Crystal record: LiAg4Sb2 (R-3m)

This crystal was modelled from NaCu4Sb2 (R-3m) by replacing Cu by Pt, then replacing Pt by Ag, then replacing Na by Li.

How was it computed?
The DFT code relaxed the cell in PBE, with the DFT code's soft PAW datasets, plane waves to 420 eV, Gaussian smearing of 0.1 eV. A copy was also relaxed with the machine-learned potential PET-MAD-S 1.6.

Computing times, on virtual CPUs of a shared Intel Xeon (Granite Rapids) server
Method | k-points | One run
PBE | 9×9×9 | 97 s on 1 CPU
PET-MAD-S 1.6 | n/a | under 1 s on 1 CPU
One run is the wall time to compute the 7-atom cell from scratch, at fixed geometry with those k-points, plus any analysis of its bands, orbitals and charges, which differs between methods.

A machine-learned potential finds that this structure, once disturbed, distorts and gains at least 25 meV per atom. The density of states is a broadened average over interpolated bands, and can be 20% or more from the value at the Fermi level itself.

Where are the atoms?
The crystal is trigonal, R-3m (No. 166, hexagonal axes), with a = 4.755 Å, c = 22.337 Å. Its sites are Li 3a (0, 0, 0); Ag 6c (0, 0, 0.1377), 6c (0, 0, 0.4314); Sb 6c (0, 0, 0.2679).

What does the calculation predict?
Method | Formation energy (eV/atom) | Volume per atom (Å³) | Bulk modulus (GPa) | Density of states at E_F (states/eV per atom)
PBE | −0.090 | 20.82 | n/a | 0.31
PET-MAD-S 1.6 | −0.089 | 20.37 | 45 | n/a

It has no band gap in PBE, and the states at the Fermi level are mainly Sb p.

What is known of its stability?
At 0 K, PET-MAD-S 1.6 finds a vibration that is very soft or unstable.